Computed properties of SrAl2TiO6 (R-3)

SrAl2TiO6 was modelled from BaAl2TiO6 (R-3) by replacing Ba by Sr.

Method
Structure relaxed by r2SCAN in our DFT code. Also run on that structure: the hybrid HSE06 (our DFT code).

Computing times, on virtual CPUs of a shared AMD EPYC server
Method | k-points | One run
r2SCAN (our DFT code) | 6×6×6 | 26 s on 1 CPU
TPSS (VASP) | 6×6×6 | not given
mTASK (VASP) | 6×6×6 | not given
DD-r2SCANH (VASP) | 3×3×3 | not given
HSE06 (our DFT code) | 3×3×3 | 35 s on 1 CPU
HSE06+BSE (VASP) | 5×5×5 | not given
One run is the wall time to compute the 10-atom cell from scratch, at fixed geometry with those k-points, plus any analysis of its bands, orbitals and charges, which differs between methods. One run of DD-r2SCANH (VASP) leaves out the run for its permittivity. Semilocal runs correct the energies, forces and stresses of HSE06 (our DFT code) for a coarse k-mesh, and a single run's time leaves them out. The time of a method with +BSE in its name includes its semilocal bands and screening, but not the run whose gap it borrows.

For the thermal conductivity, force constants were fitted to randomly displaced supercells, with k-meshes of their own, for the phonons' Boltzmann equation with three-phonon, four-phonon and isotope scattering. The crystal is perfect, ordered and at its 0 K volume, and conduction and scattering by electrons are left out. With r2SCAN or PBEsol, half of about 90 measured crystals came within a fifth and nine in ten within a factor of 2, not counting the softest and most anharmonic, for which no value is given. Heat that tunnels between modes is added, by Wigner's formula. A learned potential lacks long-range dipole forces, and is typically 10 to 25% from DFT. The HSE06 k-mesh is coarse, which can put its gap about 0.05 eV off.

Structure
The crystal is trigonal (R-3). Its primitive cell in JSON:
{"lattice_angstrom": [[2.4822, 4.2993, 0.0], [-2.4822, 4.2993, 0.0], [0.0, -2.8662, 5.9007]], "species": ["O", "O", "O", "O", "O", "O", "Al", "Al", "Ti", "Sr"], "fractional": [[0.7887, 0.1063, 0.3312], [0.2113, 0.8937, 0.6688], [0.1063, 0.4362, 0.3312], [0.8937, 0.5638, 0.6688], [0.4362, 0.7887, 0.3312], [0.5638, 0.2113, 0.6688], [0.8253, 0.8253, 0.4759], [0.1747, 0.1747, 0.5241], [0.5, 0.5, 0.5], [0.0, 0.0, 0.0]]}

Properties
Band gap (eV): r2SCAN gives 3.79, HSE06 gives 5.09
Formation energy (eV/atom): r2SCAN gives −3.288
Volume per atom (Å³): r2SCAN gives 12.59
Mean lattice thermal conductivity at 300 K (W/(m K)): r2SCAN gives 7.82

In r2SCAN the gap is indirect; the valence edge is mainly O p; the conduction edge is mainly Ti d. The machine-learned potential PET-OMat-S disagrees on the mean lattice thermal conductivity at 300 K, giving 4.80 W/(m K). The hybrid DD-r2SCANH in the program VASP disagrees on the band gap, giving 6.72 eV. Excitons were added by the Bethe-Salpeter equation (HSE06+BSE, in VASP), on PBEsol bands moved rigidly to the gap of HSE06. In tests, such excitons' binding energies lay up to 35% above those of published calculations. The ions are held still. In a polar crystal their screening weakens the real binding, at times severalfold if it is well under 1 eV. The equation's k-mesh and limited bands can put its refractive index 5% off, or 10% near the absorption edge. HSE06's gap is often 1 to 3 eV too narrow in a wide-gap crystal, and about 1 eV in a thin film, which puts the excitons too low by as much, and an index up to 15% too high. In HSE06+BSE, the lowest direct exciton's binding energy is 1.54 eV, the lowest bright exciton's energy is 3.78 eV and the mean refractive index at 589 nm is 1.96. The binding energy counts from the smallest direct gap, and that exciton is dark or weak.

Stability
At 0 K, r2SCAN finds no imaginary vibration at the zone centre.